Relaxed structures: PbHfO3

Shear strain was applied to PbHfO3 between [001] and [010]. The strain is the decrease of the right angle between them, in hundredths of a radian. Indices refer to the conventional cell of the ordered crystal (Ima2). Only the atoms relaxed in the strained cells.

PbHfO3 (Ima2), relaxed in HSE06 (VASP):
{"group": "Ima2", "cell": {"a": 5.504, "b": 9.877, "c": 5.531}, "sites": [["Hf", "4b", 0.25, 0.1479, 0.4311], ["O", "4a", 0, 0, 0.3889], ["O", "8c", 0.024, 0.2413, 0.6933], ["Pb", "4b", 0.25, 0.6254, 0.493]]}

PbHfO3 (Ima2), relaxed in r2SCAN (VASP):
{"group": "Ima2", "cell": {"a": 5.51, "b": 9.88, "c": 5.525}, "sites": [["Hf", "4b", 0.25, 0.1475, 0.4323], ["O", "4a", 0, 0, 0.3927], ["O", "8c", 0.0234, 0.2413, 0.6943], ["Pb", "4b", 0.25, 0.6247, 0.4861]]}

PbHfO3 (Ima2), +1.5% shear strain between [001] and [010], relaxed in HSE06 (VASP):
{"group": "Cm", "cell": {"a": 11.254, "b": 5.5, "c": 5.528, "beta": 118.56}, "sites": [["Hf", "2a", 0.102, 0, 0.282], ["Hf", "2a", 0.3976, 0.5, 0.5802], ["O", "4b", 0.0087, 0.2263, 0.4523], ["O", "4b", 0.2501, 0.2501, 0.3899], ["O", "4b", 0.4915, 0.2741, 0.9347], ["Pb", "2a", 0.1243, 0.5, 0.863], ["Pb", "2a", 0.3753, 0, 0.1204]]}

PbHfO3 (Ima2), +1.5% shear strain between [001] and [010], relaxed in PBEsol (VASP):
{"group": "Cm", "cell": {"a": 11.183, "b": 5.511, "c": 5.517, "beta": 118.7}, "sites": [["Hf", "2a", 0.1008, 0, 0.2794], ["Hf", "2a", 0.3988, 0.5, 0.5799], ["O", "4b", 0.0123, 0.2259, 0.4585], ["O", "4b", 0.25, 0.2503, 0.3787], ["O", "4b", 0.488, 0.2745, 0.9338], ["Pb", "2a", 0.1269, 0.5, 0.8732], ["Pb", "2a", 0.373, 0, 0.1249]]}

PbHfO3 (Ima2), +1.5% shear strain between [001] and [010], relaxed in r2SCAN (VASP):
{"group": "Cm", "cell": {"a": 11.248, "b": 5.51, "c": 5.525, "beta": 118.56}, "sites": [["Hf", "2a", 0.1024, 0, 0.2835], ["Hf", "2a", 0.3973, 0.5, 0.5811], ["O", "4b", 0.0087, 0.2268, 0.453], ["O", "4b", 0.2501, 0.2501, 0.3936], ["O", "4b", 0.4915, 0.2736, 0.9356], ["Pb", "2a", 0.125, 0.5, 0.8571], ["Pb", "2a", 0.3746, 0, 0.1133]]}

PbHfO3 (Ima2), +3% shear strain between [001] and [010], relaxed in HSE06 (VASP):
{"group": "Cm", "cell": {"a": 11.182, "b": 5.5, "c": 5.529, "beta": 117.9}, "sites": [["Hf", "2a", 0.102, 0, 0.281], ["Hf", "2a", 0.3973, 0.5, 0.5816], ["O", "4b", 0.0086, 0.2266, 0.4522], ["O", "4b", 0.2503, 0.2501, 0.3919], ["O", "4b", 0.4919, 0.2741, 0.9349], ["Pb", "2a", 0.1239, 0.5, 0.8571], ["Pb", "2a", 0.3753, 0, 0.1216]]}

PbHfO3 (Ima2), +3% shear strain between [001] and [010], relaxed in PBEsol (VASP):
{"group": "Cm", "cell": {"a": 11.111, "b": 5.511, "c": 5.518, "beta": 118.04}, "sites": [["Hf", "2a", 0.1007, 0, 0.2781], ["Hf", "2a", 0.3985, 0.5, 0.581], ["O", "4b", 0.0123, 0.2262, 0.4587], ["O", "4b", 0.2501, 0.2505, 0.3793], ["O", "4b", 0.4882, 0.2747, 0.9338], ["Pb", "2a", 0.1267, 0.5, 0.8695], ["Pb", "2a", 0.3729, 0, 0.1273]]}

PbHfO3 (Ima2), +3% shear strain between [001] and [010], relaxed in r2SCAN (VASP):
{"group": "Cm", "cell": {"a": 11.175, "b": 5.51, "c": 5.526, "beta": 117.9}, "sites": [["Hf", "2a", 0.1023, 0, 0.2822], ["Hf", "2a", 0.397, 0.5, 0.5824], ["O", "4b", 0.0086, 0.2269, 0.4531], ["O", "4b", 0.2502, 0.2502, 0.3946], ["O", "4b", 0.4918, 0.2737, 0.9357], ["Pb", "2a", 0.1248, 0.5, 0.8527], ["Pb", "2a", 0.3746, 0, 0.1154]]}

PbHfO3 (Ima2), +4.5% shear strain between [001] and [010], relaxed in HSE06 (VASP):
{"group": "Cm", "cell": {"a": 11.11, "b": 5.5, "c": 5.53, "beta": 117.24}, "sites": [["Hf", "2a", 0.1021, 0, 0.2802], ["Hf", "2a", 0.3968, 0.5, 0.583], ["O", "4b", 0.0083, 0.2268, 0.452], ["O", "4b", 0.2504, 0.2502, 0.3945], ["O", "4b", 0.4924, 0.2741, 0.9352], ["Pb", "2a", 0.1233, 0.5, 0.8506], ["Pb", "2a", 0.3756, 0, 0.1222]]}

PbHfO3 (Ima2), +4.5% shear strain between [001] and [010], relaxed in PBEsol (VASP):
{"group": "Cm", "cell": {"a": 11.039, "b": 5.511, "c": 5.519, "beta": 117.38}, "sites": [["Hf", "2a", 0.1006, 0, 0.277], ["Hf", "2a", 0.3981, 0.5, 0.5822], ["O", "4b", 0.0122, 0.2264, 0.4586], ["O", "4b", 0.2502, 0.2507, 0.3807], ["O", "4b", 0.4886, 0.2749, 0.934], ["Pb", "2a", 0.1264, 0.5, 0.8646], ["Pb", "2a", 0.373, 0, 0.1289]]}

PbHfO3 (Ima2), +4.5% shear strain between [001] and [010], relaxed in r2SCAN (VASP):
{"group": "Cm", "cell": {"a": 11.104, "b": 5.51, "c": 5.527, "beta": 117.24}, "sites": [["Hf", "2a", 0.1024, 0, 0.2813], ["Hf", "2a", 0.3967, 0.5, 0.5838], ["O", "4b", 0.0083, 0.2272, 0.4527], ["O", "4b", 0.2503, 0.2503, 0.3969], ["O", "4b", 0.4923, 0.2737, 0.9359], ["Pb", "2a", 0.1244, 0.5, 0.8467], ["Pb", "2a", 0.3747, 0, 0.1164]]}
